Relaxed structures: In2GaSb3

One point defect at a time was put into strained In2GaSb3: Ga vacancy; Sb-on-In antisite (site 1 of 2); Ga-on-In antisite (site 2 of 2). The perfect cell has 24 atoms. Its lattice was held, and the atoms relaxed.

In2GaSb3 (P3m1), under +2% of biaxial strain in the (0001) plane ({111} on the underlying cubic axes), relaxed in PBEsol (VASP):
{"group": "P3m1", "cell": {"a": 4.607, "c": 10.948}, "sites": [["Ga", "1c", "2/3", "1/3", 0.6688], ["In", "1a", 0, 0, 0.9957], ["In", "1b", "1/3", "2/3", 0.3399], ["Sb", "1a", 0, 0, 0.7374], ["Sb", "1b", "1/3", "2/3", 0.0823], ["Sb", "1c", "2/3", "1/3", 0.4259]]}

A neutral Ga vacancy in In2GaSb3 (P3m1), under +2% of biaxial strain in the (0001) plane ({111} on the underlying cubic axes), 24-atom cell, relaxed in PBEsol (VASP):
{"group": "P3m1", "cell": {"a": 9.214, "c": 10.948}, "sites": [["Ga", "3d", 0.3384, 0.1692, 0.3355], ["In", "1a", 0, 0, 0.9976], ["In", "1c", "2/3", "1/3", 0.6703], ["In", "3d", 0.0072, 0.5036, 0.0173], ["In", "3d", 0.1787, 0.3575, 0.6484], ["Sb", "1a", 0, 0, 0.2629], ["Sb", "1b", "1/3", "2/3", 0.4866], ["Sb", "1c", "2/3", "1/3", 0.9336], ["Sb", "3d", 0.0058, 0.5029, 0.2798], ["Sb", "3d", 0.17, 0.34, 0.9122], ["Sb", "3d", 0.3326, 0.1663, 0.5793]]}

A neutral Sb-on-In antisite (site 1 of 2) in In2GaSb3 (P3m1), under +2% of biaxial strain in the (0001) plane ({111} on the underlying cubic axes), 24-atom cell, relaxed in PBEsol (VASP):
{"group": "P3m1", "cell": {"a": 9.214, "c": 10.948}, "sites": [["Ga", "1b", "1/3", "2/3", 0.3306], ["Ga", "3d", 0.3352, 0.1676, 0.33], ["In", "1c", "2/3", "1/3", 0.6554], ["In", "3d", 0.1669, 0.3339, 0.6584], ["In", "3d", 0.5033, 0.0067, 0.0099], ["Sb", "1a", 0, 0, 0.2663], ["Sb", "1a", 0, 0, 0.9996], ["Sb", "1b", "1/3", "2/3", 0.5729], ["Sb", "1c", "2/3", "1/3", 0.9134], ["Sb", "3d", 0.1746, 0.3492, 0.9166], ["Sb", "3d", 0.3319, 0.1659, 0.5731], ["Sb", "3d", 0.5001, 0.0002, 0.2659]]}

A neutral Ga-on-In antisite (site 2 of 2) in In2GaSb3 (P3m1), under +2% of biaxial strain in the (0001) plane ({111} on the underlying cubic axes), 24-atom cell, relaxed in PBEsol (VASP):
{"group": "P3m1", "cell": {"a": 9.214, "c": 10.948}, "sites": [["Ga", "1a", 0, 0, 0.6589], ["Ga", "1c", "2/3", "1/3", 0.3284], ["Ga", "3d", 0.1654, 0.3307, 0.3345], ["In", "1b", "1/3", "2/3", 0.0083], ["In", "3d", 0.0003, 0.5002, 0.6601], ["In", "3d", 0.33, 0.165, 0.0012], ["Sb", "1a", 0, 0, 0.9043], ["Sb", "1b", "1/3", "2/3", 0.2683], ["Sb", "1c", "2/3", "1/3", 0.5725], ["Sb", "3d", 0.0007, 0.5003, 0.9183], ["Sb", "3d", 0.1606, 0.3212, 0.5785], ["Sb", "3d", 0.3316, 0.1658, 0.2605]]}
